Computed properties of Ti5Zn (P4/mmm)

This crystal was derived from Ti5Pd (P4/mmm) by replacing Pd by Zn.

How was it computed?
Structure relaxed by r2SCAN in our DFT code. Relaxed separately: PBEsol (our DFT code).

Computing times, on virtual CPUs of a shared Intel Xeon server
Method | k-points | One run
r2SCAN (our DFT code) | 12×12×3 | 40 s on 1 CPU
PBEsol (our DFT code) | 12×12×3 | 35 s on 1 CPU
rSCAN (GPAW) | 12×12×3 | not given
HSE06 (our DFT code) | 10×10×3 | 64 s on 4 CPUs
HISS+SOC (our DFT code) | 10×10×3 | 2.9 min on 12 CPUs
One run is the wall time to compute the 6-atom cell from scratch, at fixed geometry with those k-points, plus any analysis of its bands, orbitals and charges, which differs between methods.

The plasma energy is the unscreened one, from the bands' slopes on the Fermi surface, which was sampled on a fine grid of its own, and not on the k-mesh. It is not the plasmon's energy, which is shifted by transitions between bands. Among metals that have been measured, Drude fits to optical data mostly come within 10% of such values for simple and noble metals. They are up to about 40% lower for transition metals and their compounds, and lower still for strongly correlated ones. The mean over directions is a root mean square. The resistivity is only the part that phonons cause in a perfect, ordered crystal, by the Boltzmann equation with harmonic phonons and no thermal expansion. In tests, half of 74 compounds measured 1.1 to 2 times r2SCAN's value, or 1.2 to 2.1 times PBEsol's, in part from their defects. A quarter measured more, carbides often several times as much, and a few about a third less than was computed. With a mean free path under about 3 nm a real metal's resistivity begins to saturate. That is left out, and may be why PBEsol puts titanium's and vanadium's about 25% high. Vanadium's is 60% high in r2SCAN, which makes its coupling too strong. The mean over directions is the inverse of the mean conductivity, and is near a polycrystal's value.

Where are the atoms?
Tetragonal, P4/mmm (No. 123), with a = 2.906 Å, c = 11.881 Å
Ti 1a (0, 0, 0), 2g (0, 0, 0.3428), 2h (1/2, 1/2, 0.1748)
Zn 1d (1/2, 1/2, 1/2)

What does the calculation predict?
Method | Formation energy (eV/atom) | Volume per atom (Å³) | Resistivity from phonons at 300 K (mean over directions), in μΩ cm | Drude plasma energy (mean over directions), in eV
r2SCAN | −0.055 | 16.72 | 78.7 | 3.92
PBEsol | −0.055 | 16.14 | 76.6 | 4.03

It has no band gap in r2SCAN, and the states at the Fermi level are mainly Ti d. It has none in HSE06 or HISS+SOC either.

What is known of its stability?
At 0 K, r2SCAN finds no imaginary vibration in a supercell of 192 atoms.